Relaxed structures: W3MoO12

Hydrostatic pressure was applied to W3MoO12. The atoms and the lattice relaxed at each pressure.

W3MoO12 (I4mm), at 2 GPa, relaxed in r2SCAN (VASP):
{"group": "I4mm", "cell": {"a": 7.494, "c": 7.895}, "sites": [["Mo", "2a", 0, 0, 0.2138], ["O", "2a", 0, 0, 0.4939], ["O", "2a", 0, 0, 0.9956], ["O", "4b", 0, 0.5, 0.0065], ["O", "8d", 0, 0.2493, 0.2493], ["O", "8d", 0, 0.2498, 0.751], ["W", "2a", 0, 0, 0.7145], ["W", "4b", 0, 0.5, 0.284]]}

W3MoO12 (I4mm), at 2 GPa, relaxed in PBEsol (VASP):
{"group": "I4mm", "cell": {"a": 7.506, "c": 7.823}, "sites": [["Mo", "2a", 0, 0, 0.2164], ["O", "2a", 0, 0, 0.4929], ["O", "2a", 0, 0, 0.9946], ["O", "4b", 0, 0.5, 0.0075], ["O", "8d", 0, 0.2492, 0.2494], ["O", "8d", 0, 0.2498, 0.751], ["W", "2a", 0, 0, 0.7171], ["W", "4b", 0, 0.5, 0.2812]]}

W3MoO12 (I4mm), at 4 GPa, relaxed in r2SCAN (VASP):
{"group": "I4mm", "cell": {"a": 7.476, "c": 7.844}, "sites": [["Mo", "2a", 0, 0, 0.2139], ["O", "2a", 0, 0, 0.4925], ["O", "2a", 0, 0, 0.9941], ["O", "4b", 0, 0.5, 0.0079], ["O", "8d", 0, 0.2493, 0.2493], ["O", "8d", 0, 0.2498, 0.751], ["W", "2a", 0, 0, 0.7146], ["W", "4b", 0, 0.5, 0.2839]]}

W3MoO12 (I4mm), at 4 GPa, relaxed in PBEsol (VASP):
{"group": "I4mm", "cell": {"a": 7.486, "c": 7.78}, "sites": [["Mo", "2a", 0, 0, 0.2163], ["O", "2a", 0, 0, 0.4916], ["O", "2a", 0, 0, 0.9933], ["O", "4b", 0, 0.5, 0.0088], ["O", "8d", 0, 0.2491, 0.2494], ["O", "8d", 0, 0.2498, 0.7511], ["W", "2a", 0, 0, 0.717], ["W", "4b", 0, 0.5, 0.2812]]}

W3MoO12 (I4mm), at 6 GPa, relaxed in r2SCAN (VASP):
{"group": "I4mm", "cell": {"a": 7.459, "c": 7.8}, "sites": [["Mo", "2a", 0, 0, 0.2138], ["O", "2a", 0, 0, 0.4912], ["O", "2a", 0, 0, 0.9928], ["O", "4b", 0, 0.5, 0.0092], ["O", "8d", 0, 0.2492, 0.2493], ["O", "8d", 0, 0.2498, 0.7511], ["W", "2a", 0, 0, 0.7146], ["W", "4b", 0, 0.5, 0.2838]]}
